Crystal record: Ag2SnS2Te (Imm2)

The starting structure is a calculated one, made by putting other elements into a structure from the Materials Project or the Crystallography Open Database and relaxing it with the learned potential PET-OMat.

Structure relaxed by HSE06 in our DFT code. Also run on that structure: r2SCAN+rVV10 (VASP). Relaxed separately: r2SCAN (our DFT code) and the machine-learned potential PET-OMat-S.

Computing times, on virtual CPUs of a shared AMD EPYC server
Method | k-points | One run
HSE06 (our DFT code) | 6×6×6 | 97 s on 4 CPUs
HSE06 (VASP) | 4×4×4 | not given
r2SCAN (our DFT code) | 6×6×6 | 92 s on 1 CPU
r2SCAN+rVV10 (VASP) | 6×6×6 | not given
MGGAC (VASP) | 6×6×6 | not given
PBEsol0 (our DFT code) | 4×4×4 | 83 s on 2 CPUs
PET-OMat-S | n/a | under 1 s on 1 CPU
One run is the wall time to compute the 6-atom cell from scratch, at fixed geometry with those k-points, plus any analysis of its bands, orbitals and charges, which differs between methods. Semilocal runs correct the energies, forces and stresses of HSE06 (VASP) for a coarse k-mesh, and a single run's time leaves them out.

Spin-orbit coupling is left out of the properties listed below, though the crystal holds Te. The formation energy's elemental references include the S8 molecule.

Band gap (eV): HSE06 gives 1.00, r2SCAN gives 0.36, r2SCAN+rVV10 gives 0.37
Formation energy (eV/atom): HSE06 gives −0.287, r2SCAN gives −0.273, PET-OMat-S gives −0.214
Volume per atom (Å³): HSE06 gives 27.59, r2SCAN gives 27.27, PET-OMat-S gives 27.88
Bulk modulus (GPa): PET-OMat-S gives 42
Harmonic-mean electron mass (m_e): r2SCAN gives 0.087

In HSE06 the gap is direct; the valence edge is mainly S p and Ag d. The hybrid PBEsol0 in our DFT code disagrees on the band gap, giving 1.55 eV. Local-orbital optB88-vdW in the program CP2K disagrees on the band gap, giving 0.00 eV.

At 0 K, PET-OMat-S finds a vibration that is very soft or unstable.

The crystal is orthorhombic, Imm2 (No. 44), with a = 4.308 Å, b = 12.480 Å, c = 6.157 Å. Its sites are S 4d (0, 0.1639, 0.281); Ag 4d (0, 0.3171, 0.002); Sn 2a (0, 0, 0.082); Te 2b (0, 1/2, 0.291). Ag has 3 S at 2.56 to 2.57 and 1 Te at 2.89 Å; Sn has 2 S at 2.38 and 2 Te at 2.80 Å.